Relaxed structures: K2TlVSe4

Hydrostatic pressure was applied to K2TlVSe4. The atoms and the lattice relaxed at each pressure.

K2TlVSe4 (I-42m), at 0.5 GPa, relaxed in r2SCAN:
{"group": "I-42m", "cell": {"a": 7.869, "c": 7.718}, "sites": [["K", "4c", 0, 0.5, 0], ["Se", "8i", 0.1639, 0.1639, 0.6789], ["Tl", "2a", 0, 0, 0], ["V", "2b", 0, 0, 0.5]]}

K2TlVSe4 (I-42m), at 0.5 GPa, relaxed in PBEsol:
{"group": "I-42m", "cell": {"a": 7.753, "c": 7.589}, "sites": [["K", "4c", 0, 0.5, 0], ["Se", "8i", 0.1649, 0.1649, 0.6835], ["Tl", "2a", 0, 0, 0], ["V", "2b", 0, 0, 0.5]]}

K2TlVSe4 (I-42m), at 1 GPa, relaxed in r2SCAN:
{"group": "I-42m", "cell": {"a": 7.805, "c": 7.675}, "sites": [["K", "4c", 0, 0.5, 0], ["Se", "8i", 0.165, 0.165, 0.6801], ["Tl", "2a", 0, 0, 0], ["V", "2b", 0, 0, 0.5]]}

K2TlVSe4 (I-42m), at 1 GPa, relaxed in PBEsol:
{"group": "I-42m", "cell": {"a": 7.688, "c": 7.551}, "sites": [["K", "4c", 0, 0.5, 0], ["Se", "8i", 0.166, 0.166, 0.6846], ["Tl", "2a", 0, 0, 0], ["V", "2b", 0, 0, 0.5]]}

K2TlVSe4 (I-42m), at 1.5 GPa, relaxed in r2SCAN:
{"group": "I-42m", "cell": {"a": 7.747, "c": 7.635}, "sites": [["K", "4c", 0, 0.5, 0], ["Se", "8i", 0.166, 0.166, 0.6811], ["Tl", "2a", 0, 0, 0], ["V", "2b", 0, 0, 0.5]]}

K2TlVSe4 (I-42m), at 1.5 GPa, relaxed in PBEsol:
{"group": "I-42m", "cell": {"a": 7.63, "c": 7.517}, "sites": [["K", "4c", 0, 0.5, 0], ["Se", "8i", 0.1671, 0.1671, 0.6855], ["Tl", "2a", 0, 0, 0], ["V", "2b", 0, 0, 0.5]]}
